Relaxed structures: Pt2NiAg2Cu7

Biaxial strain was applied to Pt2NiAg2Cu7 in the (001) plane. Positive strain is tensile. Indices refer to the conventional cell of the ordered crystal (Pmm2). On the tetragonal axes of the simpler crystal in which Cu and Ag aren't told apart, (001) is of the type {001}. The atoms and the rest of the lattice relaxed, so that the only stress is the imposed one.

Pt2NiAg2Cu7 (Pmm2), -1% biaxial strain in the (001) plane, relaxed in LDA:
{"group": "Pmm2", "cell": {"a": 3.61, "b": 3.649, "c": 11.221}, "sites": [["Ag", "1b", 0, 0.5, 0.4988], ["Ag", "1d", 0.5, 0.5, 0.3234], ["Cu", "1b", 0, 0.5, 0.1613], ["Cu", "1b", 0, 0.5, 0.8383], ["Cu", "1c", 0.5, 0, 0.162], ["Cu", "1c", 0.5, 0, 0.5016], ["Cu", "1c", 0.5, 0, 0.8385], ["Cu", "1d", 0.5, 0.5, 0.0006], ["Cu", "1d", 0.5, 0.5, 0.6765], ["Ni", "1a", 0, 0, 0.3214], ["Pt", "1a", 0, 0, 0.6777], ["Pt", "1a", 0, 0, 0]]}

Pt2NiAg2Cu7 (Pmm2), +1% biaxial strain in the (001) plane, relaxed in LDA:
{"group": "Pmm2", "cell": {"a": 3.683, "b": 3.722, "c": 10.901}, "sites": [["Ag", "1b", 0, 0.5, 0.4988], ["Ag", "1d", 0.5, 0.5, 0.323], ["Cu", "1b", 0, 0.5, 0.1611], ["Cu", "1b", 0, 0.5, 0.8386], ["Cu", "1c", 0.5, 0, 0.1619], ["Cu", "1c", 0.5, 0, 0.5015], ["Cu", "1c", 0.5, 0, 0.8387], ["Cu", "1d", 0.5, 0.5, 0.0006], ["Cu", "1d", 0.5, 0.5, 0.677], ["Ni", "1a", 0, 0, 0.3206], ["Pt", "1a", 0, 0, 0.0002], ["Pt", "1a", 0, 0, 0.6782]]}

Pt2NiAg2Cu7 (Pmm2), +2% biaxial strain in the (001) plane, relaxed in LDA:
{"group": "Pmm2", "cell": {"a": 3.72, "b": 3.759, "c": 10.734}, "sites": [["Ag", "1b", 0, 0.5, 0.4988], ["Ag", "1d", 0.5, 0.5, 0.3227], ["Cu", "1b", 0, 0.5, 0.161], ["Cu", "1b", 0, 0.5, 0.8387], ["Cu", "1c", 0.5, 0, 0.1618], ["Cu", "1c", 0.5, 0, 0.5015], ["Cu", "1c", 0.5, 0, 0.8388], ["Cu", "1d", 0.5, 0.5, 0.0006], ["Cu", "1d", 0.5, 0.5, 0.6773], ["Ni", "1a", 0, 0, 0.32], ["Pt", "1a", 0, 0, 0.0004], ["Pt", "1a", 0, 0, 0.6785]]}

Pt2NiAg2Cu7 (Pmm2), +2% biaxial strain in the (001) plane, other dimensions held, relaxed in LDA:
{"group": "Pmm2", "cell": {"a": 3.72, "b": 3.759, "c": 11.062}, "sites": [["Ag", "1b", 0, 0.5, 0.4991], ["Ag", "1d", 0.5, 0.5, 0.3228], ["Cu", "1b", 0, 0.5, 0.1603], ["Cu", "1b", 0, 0.5, 0.8386], ["Cu", "1c", 0.5, 0, 0.1611], ["Cu", "1c", 0.5, 0, 0.5027], ["Cu", "1c", 0.5, 0, 0.8388], ["Cu", "1d", 0.5, 0.5, 0.0003], ["Cu", "1d", 0.5, 0.5, 0.6775], ["Ni", "1a", 0, 0, 0.3199], ["Pt", "1a", 0, 0, 0.6788], ["Pt", "1a", 0, 0, 0.9999]]}
